Relaxed structures: Sc2HfN2

In Sc2HfN2, every Sc atom was replaced by Al or In. Each began in the structure of Sc2HfN2, and the atoms and the lattice relaxed within its symmetry.

Sc2HfN2 (R-3m), relaxed in rVV10 (our DFT code):
{"group": "R-3m", "cell": {"a": 3.239, "c": 23.834}, "sites": [["Hf", "3a", 0, 0, 0], ["N", "6c", 0, 0, 0.3886], ["Sc", "6c", 0, 0, 0.2266]]}

Sc2HfN2 (R-3m), relaxed in BEEF-vdW (VASP):
{"group": "R-3m", "cell": {"a": 3.225, "c": 23.775}, "sites": [["Hf", "3a", 0, 0, 0], ["N", "6c", 0, 0, 0.388], ["Sc", "6c", 0, 0, 0.227]]}

Sc2HfN2 (R-3m), relaxed in r2SCAN+rVV10+SOC (our DFT code):
{"group": "R-3m", "cell": {"a": 3.206, "c": 23.685}, "sites": [["Hf", "3a", 0, 0, 0], ["N", "6c", 0, 0, 0.3879], ["Sc", "6c", 0, 0, 0.2273]]}

Sc2HfN2 (R-3m), relaxed in HSE06+D3(BJ) (our DFT code):
{"group": "R-3m", "cell": {"a": 3.173, "c": 23.366}, "sites": [["Hf", "3a", 0, 0, 0], ["N", "6c", 0, 0, 0.3889], ["Sc", "6c", 0, 0, 0.2266]]}

Al2HfN2 (R-3m), relaxed in rVV10 (our DFT code):
{"group": "R-3m", "cell": {"a": 3.013, "c": 22.418}, "sites": [["Al", "6c", 0, 0, 0.2178], ["Hf", "3a", 0, 0, 0], ["N", "6c", 0, 0, 0.4049]]}

Al2HfN2 (R-3m), relaxed in BEEF-vdW (VASP):
{"group": "R-3m", "cell": {"a": 3.0, "c": 22.199}, "sites": [["Al", "6c", 0, 0, 0.2178], ["Hf", "3a", 0, 0, 0], ["N", "6c", 0, 0, 0.4039]]}

Al2HfN2 (R-3m), relaxed in HSE06+D3(BJ) (our DFT code):
{"group": "R-3m", "cell": {"a": 2.944, "c": 21.956}, "sites": [["Al", "6c", 0, 0, 0.2185], ["Hf", "3a", 0, 0, 0], ["N", "6c", 0, 0, 0.4045]]}

In2HfN2 (R-3m), relaxed in rVV10 (our DFT code):
{"group": "R-3m", "cell": {"a": 3.312, "c": 28.737}, "sites": [["Hf", "3a", 0, 0, 0], ["In", "6c", 0, 0, 0.2311], ["N", "6c", 0, 0, 0.3738]]}

In2HfN2 (R-3m), relaxed in BEEF-vdW (VASP):
{"group": "R-3m", "cell": {"a": 3.298, "c": 29.53}, "sites": [["Hf", "3a", 0, 0, 0], ["In", "6c", 0, 0, 0.2341], ["N", "6c", 0, 0, 0.3723]]}

In2HfN2 (R-3m), relaxed in r2SCAN+rVV10+SOC (our DFT code):
{"group": "R-3m", "cell": {"a": 3.243, "c": 28.579}, "sites": [["Hf", "3a", 0, 0, 0], ["In", "6c", 0, 0, 0.2321], ["N", "6c", 0, 0, 0.374]]}

In2HfN2 (R-3m), relaxed in HSE06+D3(BJ) (our DFT code):
{"group": "R-3m", "cell": {"a": 3.224, "c": 26.876}, "sites": [["Hf", "3a", 0, 0, 0], ["In", "6c", 0, 0, 0.2264], ["N", "6c", 0, 0, 0.3766]]}

In2HfN2 (R-3m), relaxed in LDA (SIESTA):
{"group": "R-3m", "cell": {"a": 3.217, "c": 27.662}, "sites": [["Hf", "3a", 0, 0, 0], ["In", "6c", 0, 0, 0.2295], ["N", "6c", 0, 0, 0.3748]]}

Al2HfN2 (R-3m), held on the lattice of Sc2HfN2, relaxed in r2SCAN+D3(BJ) (our DFT code):
{"group": "R-3m", "cell": {"a": 3.202, "c": 23.626}, "sites": [["Al", "6c", 0, 0, 0.2238], ["Hf", "3a", 0, 0, 0], ["N", "6c", 0, 0, 0.4052]]}

Al2HfN2 (R-3m), held on the lattice of Sc2HfN2, relaxed in rVV10 (our DFT code):
{"group": "R-3m", "cell": {"a": 3.239, "c": 23.837}, "sites": [["Al", "6c", 0, 0, 0.2227], ["Hf", "3a", 0, 0, 0], ["N", "6c", 0, 0, 0.405]]}

Al2HfN2 (R-3m), held on the lattice of Sc2HfN2, relaxed in BEEF-vdW (VASP):
{"group": "R-3m", "cell": {"a": 3.225, "c": 23.776}, "sites": [["Al", "6c", 0, 0, 0.2223], ["Hf", "3a", 0, 0, 0], ["N", "6c", 0, 0, 0.403]]}

Al2HfN2 (R-3m), held on the lattice of Sc2HfN2, relaxed in HSE06+D3(BJ) (our DFT code):
{"group": "R-3m", "cell": {"a": 3.174, "c": 23.367}, "sites": [["Al", "6c", 0, 0, 0.2228], ["Hf", "3a", 0, 0, 0], ["N", "6c", 0, 0, 0.4037]]}
